Crystal record: EuGd2Se4 (I-42d)

The starting structure is that of EuSm2Se4 (I-42d), with Sm replaced by Gd.

Method
VASP relaxed the atoms and the lattice in PBE+U, with PBE PAW potentials (Se, Eu, Gd), a 520 eV cutoff, Gaussian smearing of 0.05 eV, U = 6 eV on Eu f, U = 6 eV on Gd f and 4×4×4 k-points along the computed cell's own vectors. The spins are collinear and spin–orbit coupling is left out, so no moment has an orbital part. An atom's moment is the part within a sphere round it, so the atoms' moments needn't add up to the cell's. In a test, a search of spin orders like the one below ended with antiparallel spins for three in four known antiferromagnets, and with parallel ones for seven in eight ferromagnets.

Computing times, on virtual CPUs of a shared server
Method | k-points | Work | Runs | Total CPU time
PBE+U (VASP) | 4×4×4 | 1 cell of 14 atoms, relaxed | 5 | 52 h
A total includes any relaxation, mostly from another method's geometry, and further runs for band edges, spin states, other properties or references, whose cells and meshes can differ.

The PBE+U formation energy is against the pure elements, each relaxed by the same method. It includes the fitted corrections of Wang et al. (2021) that the Materials Project uses: −0.472 eV for each Se. In a test on known compounds, such values lay typically 0.05 eV per atom from measured enthalpies, and over 0.18 in one case of ten. It doesn't show whether the crystal is stable against other compounds.

Structure
The crystal is tetragonal (I-42d). Its 14-atom cell in POSCAR format:
EuGd2Se4
1.0
-4.472 4.472 4.4513
4.472 -4.472 4.4513
4.472 4.472 -4.4513
Se Eu Gd
8 2 4
Direct
0.764 0.8633 0.2481
0.986 0.7341 0.5993
0.1367 0.3848 0.9007
0.6133 0.014 0.7481
0.1348 0.3867 0.4007
0.4841 0.236 0.0993
0.6152 0.5159 0.7519
0.2659 0.8652 0.2519
0 0 0
0.75 0.25 0.5
0.2505 0.125 0.6255
0.875 0.5005 0.1255
0.4995 0.625 0.3745
0.375 0.7495 0.8745

Spin moments in μB, in the same order of atoms:
PBE+U: −0.05 −0.05 −0.05 −0.05 −0.05 −0.05 −0.05 −0.05 6.72 6.72 6.87 6.87 6.87 6.87

Results
Net spin moment of the 14-atom cell: PBE+U gives 42.00 μB
Formation energy: PBE+U gives −2.162 eV/atom
Volume: PBE+U gives 25.43 Å³ per atom

In PBE+U the state given has parallel spins, and a gap at the computed k-points. Its spins started with sizes of 7 μB on Eu and 7 μB on Gd. The crystal was first relaxed from a start with parallel spins, and two other patterns of signs were then tried at that geometry. The first state is the one given. The nearest other had antiparallel spins that cancel, and lay within 1 meV per atom of Eu or Gd of it, above or below. So small a difference leaves the true order open. The relaxation kept the symmetry of the atoms and their starting spins. Any distortions of under 0.02 Å were then averaged out.